Relaxed structures: InGa2P2Sb

One point defect at a time was put into InGa2P2Sb: Ga vacancy (next to 2 P and 2 Sb); P-on-In antisite; Sb-on-In antisite. The perfect cell has 36 atoms. Its lattice was held, and the atoms relaxed.

InGa2P2Sb (Cm), relaxed in r2SCAN+D3(BJ)-ATM:
{"group": "Cm", "cell": {"a": 13.523, "b": 4.101, "c": 5.818, "beta": 115.06}, "sites": [["Ga", "2a", 0.1569, 0.5, 0.6403], ["Ga", "2a", 0.3316, 0, 0.366], ["In", "2a", 0.0126, 0, 0.9954], ["P", "2a", 0.0015, 0.5, 0.7257], ["P", "2a", 0.1718, 0, 0.4359], ["Sb", "2a", 0.3256, 0.5, 0.0866]]}

A neutral Ga vacancy (next to 2 P and 2 Sb) in InGa2P2Sb (Cm), 36-atom cell, spin-polarized, relaxed in r2SCAN:
35
Lattice="4.3162 -6.1755 5.2876 -4.3162 -6.1755 -5.2876 4.9416 0 -10.5827" pbc="T T T"
Sb 0.768 -6.175 -11.045
In 4.81 -8.196 -10.599
In 4.81 -4.155 -10.599
P 4.275 -10.263 -9.154
P 4.275 -2.088 -9.154
P 4.215 -6.175 -9.126
Ga 1.89 -6.175 -8.656
Ga 1.939 -10.337 -8.641
Ga 1.939 -2.014 -8.641
P 1.216 -8.262 -7.581
P 1.216 -4.089 -7.581
Ga 5.667 -10.258 -7.239
Ga 5.645 -6.175 -7.224
Ga 5.667 -2.093 -7.239
Sb -1.745 -6.175 -5.791
Sb 5.013 -8.226 -5.708
Sb 5.013 -4.125 -5.708
In 9.085 -6.175 -5.251
In 2.226 -8.139 -5.2
In 2.226 -4.212 -5.2
P 1.759 -10.275 -3.842
P 1.759 -2.076 -3.842
P 1.791 -6.175 -3.655
Ga -0.58 -10.337 -3.424
Ga -0.528 -6.175 -3.447
Ga -0.58 -2.014 -3.424
P -1.265 -8.246 -2.348
P 5.523 -6.175 -2.251
P -1.265 -4.105 -2.348
Ga 3.188 -10.154 -1.961
Ga 3.188 -2.197 -1.961
Sb 2.639 -7.807 -0.558
Sb 2.639 -4.544 -0.558
In 6.633 -6.175 0.025
P 3.048 -6.175 3.021

A neutral Ga vacancy (next to 2 P and 2 Sb) in InGa2P2Sb (Cm), 36-atom cell, spin-polarized, relaxed in PBEsol:
35
Lattice="4.3 -6.1539 5.2654 -4.3 -6.1539 -5.2654 4.9203 0 -10.5358" pbc="T T T"
Sb 0.761 -6.154 -10.996
In 4.802 -8.174 -10.564
In 4.802 -4.134 -10.564
P 4.246 -10.229 -9.116
P 4.21 -6.154 -9.101
P 4.246 -2.079 -9.116
Ga 1.914 -10.304 -8.581
Ga 1.888 -6.154 -8.615
Ga 1.914 -2.004 -8.581
P 1.215 -8.225 -7.533
P 1.215 -4.083 -7.533
Ga 5.643 -10.221 -7.213
Ga 5.626 -6.154 -7.196
Ga 5.643 -2.087 -7.213
Sb -1.737 -6.154 -5.754
Sb 4.988 -8.197 -5.673
Sb 4.988 -4.111 -5.673
In 2.212 -8.097 -5.159
In 9.042 -6.154 -5.232
In 2.212 -4.211 -5.159
P 1.755 -10.241 -3.83
P 1.755 -2.067 -3.83
P 1.824 -6.154 -3.566
Ga -0.584 -10.301 -3.434
Ga -0.506 -6.154 -3.422
Ga -0.584 -2.007 -3.434
P -1.255 -8.22 -2.344
P -1.255 -4.088 -2.344
P 5.416 -6.154 -2.213
Ga 3.172 -10.128 -1.948
Ga 3.172 -2.179 -1.948
Sb 2.649 -7.764 -0.604
Sb 2.649 -4.544 -0.604
In 6.601 -6.154 0.017
P 3.042 -6.154 2.994

A neutral Ga vacancy (next to 2 P and 2 Sb) in InGa2P2Sb (Cm), 36-atom cell, spin-polarized, relaxed in r2SCAN+D3(BJ)-ATM:
35
Lattice="4.2999 -6.1509 5.2677 -4.2999 -6.1509 -5.2677 4.9227 0 -10.5425" pbc="T T T"
Sb 0.765 -6.151 -11.004
In 4.794 -8.165 -10.563
In 4.794 -4.137 -10.563
P 4.256 -10.222 -9.12
P 4.2 -6.151 -9.094
P 4.256 -2.08 -9.12
Ga 1.928 -10.297 -8.603
Ga 1.882 -6.151 -8.622
Ga 1.928 -2.004 -8.603
P 1.213 -8.227 -7.549
P 1.213 -4.074 -7.549
Ga 5.645 -10.216 -7.212
Ga 5.623 -6.151 -7.196
Ga 5.645 -2.085 -7.212
Sb -1.736 -6.151 -5.767
Sb 4.994 -8.194 -5.684
Sb 4.994 -4.108 -5.684
In 2.219 -8.104 -5.177
In 9.05 -6.151 -5.231
In 2.219 -4.197 -5.177
P 1.753 -10.235 -3.828
P 1.753 -2.067 -3.828
P 1.794 -6.151 -3.627
Ga -0.579 -10.296 -3.415
Ga -0.521 -6.151 -3.431
Ga -0.579 -2.006 -3.415
P -1.26 -8.214 -2.343
P -1.26 -4.088 -2.343
P 5.48 -6.151 -2.238
Ga 3.176 -10.113 -1.952
Ga 3.176 -2.189 -1.952
Sb 2.633 -7.769 -0.565
Sb 2.633 -4.532 -0.565
In 6.607 -6.151 0.021
P 3.037 -6.151 3.007

A neutral P-on-In antisite in InGa2P2Sb (Cm), 36-atom cell, relaxed in r2SCAN:
36
Lattice="4.3162 -6.1755 5.2876 -4.3162 -6.1755 -5.2876 4.9416 0 -10.5827" pbc="T T T"
Ga 1.37 -8.224 -12.486
Ga 1.37 -4.127 -12.486
Sb 0.742 -6.175 -11.014
In 4.772 -8.285 -10.548
In 4.772 -4.066 -10.548
P 4.248 -6.175 -9.15
P 4.289 -10.404 -9.115
P 4.289 -1.947 -9.115
Ga 1.927 -10.321 -8.691
Ga 1.933 -6.175 -8.664
Ga 1.927 -2.03 -8.691
P 1.21 -8.233 -7.596
P 1.21 -4.118 -7.596
Ga 5.71 -6.175 -7.273
Ga -1.156 -4.123 -7.228
Sb 5.064 -8.214 -5.773
Sb 5.064 -4.137 -5.773
Sb -1.856 -6.175 -5.708
In 2.297 -8.234 -5.275
In 2.297 -4.117 -5.275
P 9.028 -6.175 -5.156
P 1.776 -10.294 -3.86
P 1.741 -6.175 -3.864
P 1.776 -2.057 -3.86
Ga -0.541 -10.308 -3.404
Ga -0.578 -6.175 -3.372
Ga -0.541 -2.043 -3.404
P -1.243 -8.252 -2.298
P 5.506 -6.175 -2.306
P -1.243 -4.099 -2.298
Ga 3.156 -6.175 -1.951
Ga 3.161 -2.053 -1.94
Sb 2.583 -8.24 -0.468
Sb 2.583 -4.111 -0.468
In 6.603 -6.175 0.007
P 3.093 -6.175 2.936

A neutral P-on-In antisite in InGa2P2Sb (Cm), 36-atom cell, relaxed in PBEsol:
36
Lattice="4.3 -6.1539 5.2654 -4.3 -6.1539 -5.2654 4.9203 0 -10.5358" pbc="T T T"
Ga 1.335 -8.181 -12.483
Ga 1.335 -4.127 -12.483
Sb 0.736 -6.154 -10.975
In 4.742 -8.24 -10.508
In 4.742 -4.068 -10.508
P 4.24 -10.365 -9.142
P 4.251 -6.154 -9.099
P 4.24 -1.943 -9.142
Ga 1.912 -10.277 -8.66
Ga 1.912 -2.03 -8.66
Ga 1.936 -6.154 -8.623
P 1.217 -8.21 -7.57
P 1.217 -4.098 -7.57
Ga -1.124 -8.213 -7.188
Ga 5.667 -6.154 -7.193
Ga -1.124 -4.095 -7.188
Sb 5.019 -8.214 -5.752
Sb 5.019 -4.094 -5.752
Sb -1.802 -6.154 -5.72
In 2.267 -8.205 -5.25
P 9.021 -6.154 -5.212
In 2.267 -4.103 -5.25
P 1.772 -10.255 -3.827
P 1.743 -6.154 -3.839
P 1.772 -2.053 -3.827
Ga -0.572 -6.154 -3.373
Ga -0.53 -10.264 -3.34
Ga -0.53 -2.044 -3.34
P -1.25 -8.209 -2.291
P 5.492 -6.154 -2.298
P -1.25 -4.099 -2.291
Ga 3.154 -6.154 -1.931
Sb 2.577 -8.2 -0.432
Sb 2.577 -4.108 -0.432
In 6.574 -6.154 0.017
P 3.106 -6.154 3.056

A neutral P-on-In antisite in InGa2P2Sb (Cm), 36-atom cell, relaxed in r2SCAN+D3(BJ)-ATM:
36
Lattice="4.2999 -6.1509 5.2677 -4.2999 -6.1509 -5.2677 4.9227 0 -10.5425" pbc="T T T"
Ga 1.365 -8.192 -12.439
Ga 1.365 -4.11 -12.439
Sb 0.74 -6.151 -10.972
In 4.752 -8.253 -10.507
In 4.752 -4.048 -10.507
P 4.272 -10.362 -9.08
P 4.233 -6.151 -9.115
P 4.272 -1.939 -9.08
Ga 1.92 -10.279 -8.656
Ga 1.92 -2.023 -8.656
Ga 1.927 -6.151 -8.629
P 1.205 -8.2 -7.568
P 1.205 -4.102 -7.568
Ga 5.692 -6.151 -7.247
Ga -1.152 -4.108 -7.2
Sb 5.046 -8.18 -5.749
Sb -1.857 -6.151 -5.685
Sb 5.046 -4.122 -5.749
In 2.289 -8.2 -5.257
In 2.289 -4.102 -5.257
P 8.988 -6.151 -5.14
P 1.732 -6.151 -3.851
P 1.77 -10.253 -3.846
P 1.77 -2.049 -3.846
Ga -0.537 -10.265 -3.39
Ga -0.579 -6.151 -3.359
Ga -0.537 -2.036 -3.39
P -1.238 -8.219 -2.29
P 5.484 -6.151 -2.299
P -1.238 -4.082 -2.29
Ga 3.142 -6.151 -1.945
Ga 3.148 -2.043 -1.932
Sb 2.573 -8.208 -0.465
Sb 2.573 -4.094 -0.465
In 6.577 -6.151 0.005
P 3.086 -6.151 2.923

A neutral Sb-on-In antisite in InGa2P2Sb (Cm), 36-atom cell, relaxed in r2SCAN:
36
Lattice="4.3162 -6.1755 5.2876 -4.3162 -6.1755 -5.2876 4.9416 0 -10.5827" pbc="T T T"
Ga 1.402 -8.27 -12.43
Ga 1.402 -4.081 -12.43
Sb 0.753 -6.175 -11.031
In 4.774 -8.222 -10.543
In 4.774 -4.129 -10.543
P 4.218 -6.175 -9.135
P 4.27 -10.17 -8.978
P 4.27 -2.181 -8.978
Ga 1.907 -6.175 -8.669
Ga 1.928 -10.274 -8.62
Ga 1.928 -2.077 -8.62
P 1.183 -8.206 -7.569
P 1.183 -4.145 -7.569
Ga 5.718 -6.175 -7.305
Sb 5.119 -8.181 -5.718
Sb -1.858 -6.175 -5.722
Sb 5.119 -4.17 -5.718
In 2.336 -8.214 -5.28
In 2.336 -4.137 -5.28
Sb 8.835 -6.175 -5.225
P 1.795 -10.289 -3.893
P 1.747 -6.175 -3.858
P 1.795 -2.062 -3.893
Ga -0.523 -10.266 -3.479
Ga -0.523 -2.085 -3.479
Ga -0.58 -6.175 -3.373
P -1.226 -8.254 -2.3
P 5.526 -6.175 -2.297
P -1.226 -4.097 -2.3
Ga 3.14 -10.308 -1.958
Ga 3.177 -6.175 -1.952
Ga 3.14 -2.042 -1.958
Sb 2.573 -8.254 -0.505
Sb 2.573 -4.097 -0.505
In 6.617 -6.175 -0.003
P 3.054 -6.175 2.693

A neutral Sb-on-In antisite in InGa2P2Sb (Cm), 36-atom cell, relaxed in PBEsol:
36
Lattice="4.3 -6.1539 5.2654 -4.3 -6.1539 -5.2654 4.9203 0 -10.5358" pbc="T T T"
Ga 1.395 -8.239 -12.382
Ga 1.395 -4.069 -12.382
Sb 0.747 -6.154 -10.983
In 4.747 -8.192 -10.498
In 4.747 -4.116 -10.498
P 4.2 -6.154 -9.098
P 4.245 -10.132 -8.944
P 4.245 -2.176 -8.944
Ga 1.914 -10.236 -8.577
Ga 1.896 -6.154 -8.625
Ga 1.914 -2.071 -8.577
P 1.177 -8.177 -7.534
P 1.177 -4.131 -7.534
Ga 5.698 -6.154 -7.276
Sb 5.1 -8.15 -5.694
Sb -1.861 -6.154 -5.695
Sb 5.1 -4.157 -5.694
In 2.328 -8.184 -5.26
In 2.328 -4.124 -5.26
Sb 8.786 -6.154 -5.206
P 1.795 -10.251 -3.88
P 1.795 -2.057 -3.88
P 1.74 -6.154 -3.847
Ga -0.512 -10.223 -3.457
Ga -0.512 -2.085 -3.457
Ga -0.578 -6.154 -3.362
P -1.218 -8.222 -2.293
P 5.502 -6.154 -2.288
P -1.218 -4.086 -2.293
Ga 3.127 -10.273 -1.944
Ga 3.162 -6.154 -1.944
Ga 3.127 -2.034 -1.944
Sb 2.56 -8.221 -0.494
Sb 2.56 -4.087 -0.494
In 6.586 -6.154 -0.006
P 3.057 -6.154 2.697

A neutral Sb-on-In antisite in InGa2P2Sb (Cm), 36-atom cell, relaxed in r2SCAN+D3(BJ)-ATM:
36
Lattice="4.2999 -6.1509 5.2677 -4.2999 -6.1509 -5.2677 4.9227 0 -10.5425" pbc="T T T"
Ga 1.402 -8.239 -12.379
Ga 1.402 -4.063 -12.379
Sb 0.752 -6.151 -10.988
In 4.759 -8.189 -10.504
In 4.759 -4.113 -10.504
P 4.202 -6.151 -9.1
P 4.258 -10.124 -8.938
P 4.258 -2.178 -8.938
Ga 1.922 -10.228 -8.582
Ga 1.898 -6.151 -8.633
Ga 1.922 -2.074 -8.582
P 1.174 -8.169 -7.537
P 1.174 -4.133 -7.537
Ga 5.706 -6.151 -7.285
Sb 5.108 -8.143 -5.694
Sb -1.89 -6.151 -5.692
Sb 5.108 -4.159 -5.694
In 2.334 -8.179 -5.262
In 2.334 -4.123 -5.262
Sb 8.759 -6.151 -5.199
P 1.793 -10.247 -3.882
P 1.793 -2.055 -3.882
P 1.734 -6.151 -3.847
Ga -0.515 -10.222 -3.469
Ga -0.515 -2.08 -3.469
Ga -0.586 -6.151 -3.364
P -1.217 -8.222 -2.292
P 5.506 -6.151 -2.293
P -1.217 -4.08 -2.292
Ga 3.121 -10.274 -1.947
Ga 3.164 -6.151 -1.95
Ga 3.121 -2.027 -1.947
Sb 2.566 -8.22 -0.504
Sb 2.566 -4.081 -0.504
In 6.592 -6.151 -0.008
P 3.053 -6.151 2.671
